Relaxed structures: PtCu

In PtCu, one Cu atom in 16 was replaced by Al, Ga or Pb. All runs used one cell of 32 atoms, in which the atoms and the lattice relaxed.

Al substituting for Cu in PtCu (R-3m), 1 in 16, relaxed in r2SCAN:
{"group": "R-3m", "cell": {"a": 10.929, "c": 12.679}, "sites": [["Al", "3b", 0, 0, 0.5], ["Cu", "9d", 0, 0.5, 0.5], ["Cu", "18g", 0, 0.2569, 0.5], ["Cu", "18h", 0.0819, 0.1638, 0.1685], ["Pt", "3a", 0, 0, 0], ["Pt", "9e", 0, 0.5, 0], ["Pt", "18f", 0, 0.2488, 0], ["Pt", "18h", 0.0837, 0.1675, 0.6614]]}

Al substituting for Cu in PtCu (R-3m), 1 in 16, relaxed in PBEsol:
{"group": "R-3m", "cell": {"a": 10.859, "c": 12.651}, "sites": [["Al", "3a", 0, 0, 0], ["Cu", "9e", 0, 0.5, 0], ["Cu", "18f", 0, 0.2563, 0], ["Cu", "18h", 0.0821, 0.1642, 0.6682], ["Pt", "3b", 0, 0, 0.5], ["Pt", "9d", 0, 0.5, 0.5], ["Pt", "18g", 0, 0.2489, 0.5], ["Pt", "18h", 0.0838, 0.1675, 0.1623]]}

Ga substituting for Cu in PtCu (R-3m), 1 in 16, relaxed in r2SCAN:
{"group": "R-3m", "cell": {"a": 10.935, "c": 12.687}, "sites": [["Cu", "9e", 0, 0.5, 0], ["Cu", "18f", 0, 0.2573, 0], ["Cu", "18h", 0.0821, 0.1641, 0.6682], ["Ga", "3a", 0, 0, 0], ["Pt", "3b", 0, 0, 0.5], ["Pt", "9d", 0, 0.5, 0.5], ["Pt", "18g", 0, 0.2486, 0.5], ["Pt", "18h", 0.084, 0.168, 0.1627]]}

Ga substituting for Cu in PtCu (R-3m), 1 in 16, relaxed in PBEsol:
{"group": "R-3m", "cell": {"a": 10.863, "c": 12.657}, "sites": [["Cu", "9e", 0, 0.5, 0], ["Cu", "18f", 0, 0.2565, 0], ["Cu", "18h", 0.0823, 0.1645, 0.6679], ["Ga", "3a", 0, 0, 0], ["Pt", "3b", 0, 0, 0.5], ["Pt", "9d", 0, 0.5, 0.5], ["Pt", "18g", 0, 0.2488, 0.5], ["Pt", "18h", 0.084, 0.168, 0.1634]]}

Pb substituting for Cu in PtCu (R-3m), 1 in 16, relaxed in r2SCAN:
{"group": "R-3m", "cell": {"a": 10.959, "c": 12.898}, "sites": [["Cu", "9d", 0, 0.5, 0.5], ["Cu", "18g", 0, 0.2612, 0.5], ["Cu", "18h", 0.0831, 0.1663, 0.1655], ["Pb", "3b", 0, 0, 0.5], ["Pt", "3a", 0, 0, 0], ["Pt", "9e", 0, 0.5, 0], ["Pt", "18f", 0, 0.2481, 0], ["Pt", "18h", 0.0857, 0.1714, 0.6722]]}

Pb substituting for Cu in PtCu (R-3m), 1 in 16, relaxed in PBEsol:
{"group": "R-3m", "cell": {"a": 10.888, "c": 12.86}, "sites": [["Cu", "9d", 0, 0.5, 0.5], ["Cu", "18g", 0, 0.2606, 0.5], ["Cu", "18h", 0.0831, 0.1662, 0.1654], ["Pb", "3b", 0, 0, 0.5], ["Pt", "3a", 0, 0, 0], ["Pt", "9e", 0, 0.5, 0], ["Pt", "18f", 0, 0.2483, 0], ["Pt", "18h", 0.0856, 0.1712, 0.6722]]}

Pb substituting for Cu in PtCu (R-3m), 1 in 16, relaxed in r2SCAN+rVV10:
{"group": "R-3m", "cell": {"a": 10.914, "c": 12.846}, "sites": [["Cu", "9e", 0, 0.5, 0], ["Cu", "18f", 0, 0.2608, 0], ["Cu", "18h", 0.0832, 0.1663, 0.6655], ["Pb", "3a", 0, 0, 0], ["Pt", "3b", 0, 0, 0.5], ["Pt", "9d", 0, 0.5, 0.5], ["Pt", "18g", 0, 0.2482, 0.5], ["Pt", "18h", 0.0856, 0.1713, 0.1722]]}
